Computed properties of Fe3Al2Si (P-3m1)

The starting structure is a calculated one from the Alexandria database (agm005707913).

How was it computed?
Structure relaxed by PBEsol in our DFT code. Also run on that structure: r2SCAN+SOC (VASP). Relaxed separately: the machine-learned potential SevenNet-l3i5.

Computing times, on virtual CPUs of a shared AMD EPYC server
Method | k-points | One run
PBEsol (our DFT code) | 11×11×8 | 44 s on 1 CPU
r2SCAN+SOC (VASP) | 11×11×8 | not given
TASK (VASP) | 11×11×8 | not given
r2SCAN (VASP) | 11×11×8 | not given
SevenNet-l3i5 | n/a | under 1 s on 1 CPU
PBEsol+DMFT (w2dynamics) | 14×14×10 | not given
One run is the wall time to compute the 6-atom cell from scratch, at fixed geometry with those k-points, plus any analysis of its bands, orbitals and charges, which differs between methods. DMFT's k-points and times are for primitive cells, which can have fewer atoms, and one run covers its bands and all the iterations of its loop.

Bulk Fe3Al2Si was computed with parallel spins. At its relaxed geometry under PBEsol, one antiparallel start ends within 15 meV per magnetic atom, so the true order is left open. The k-mesh alone can make changes of about 3% in the density of states, so its trend here is hardly resolved.

What does the calculation predict?
Property | Method and value
Formation energy (eV/atom) | PBEsol gives −0.487, SevenNet-l3i5 gives −0.461
Spin moment per atom (μB) | PBEsol gives 0.15, r2SCAN+SOC gives 0.01
Volume per atom (Å³) | PBEsol gives 10.95, SevenNet-l3i5 gives 11.23
Bulk modulus (GPa) | PBEsol gives 215, SevenNet-l3i5 gives 231

It has no band gap in PBEsol, and the states at the Fermi level are mainly Fe d. r2SCAN in the program VASP disagrees on the formation energy, giving −0.223 eV/atom. LDA in the program GPAW has no result, as it didn't converge within the allowed steps. The hybrid HSE06 in our DFT code has no result, as its electronic state failed the program's own checks. Dynamical mean-field theory (PBEsol+DMFT in w2dynamics; U = 6.6 eV and J = 0.82 eV on Fe d) describes the paramagnet at 600 K. Such results depend on U and J. The paramagnet is a Fermi liquid. It has a mass enhancement of 1.4 and no large unscreened d moment.

What is known of its stability?
At 0 K, PBEsol finds no imaginary vibration at the zone centre.

Where are the atoms?
data_Fe3Al2Si
_symmetry_space_group_name_H-M 'P-3m1'
_symmetry_Int_Tables_number 164
_cell_length_a 3.953
_cell_length_b 3.953
_cell_length_c 4.856
_cell_angle_alpha 90
_cell_angle_beta 90
_cell_angle_gamma 120
loop_
_atom_site_label
_atom_site_fract_x
_atom_site_fract_y
_atom_site_fract_z
Al1 0.6667 0.3333 0.1585
Si1 0 0 0.5
Fe1 0 0 0
Fe2 0.3333 0.6667 0.3454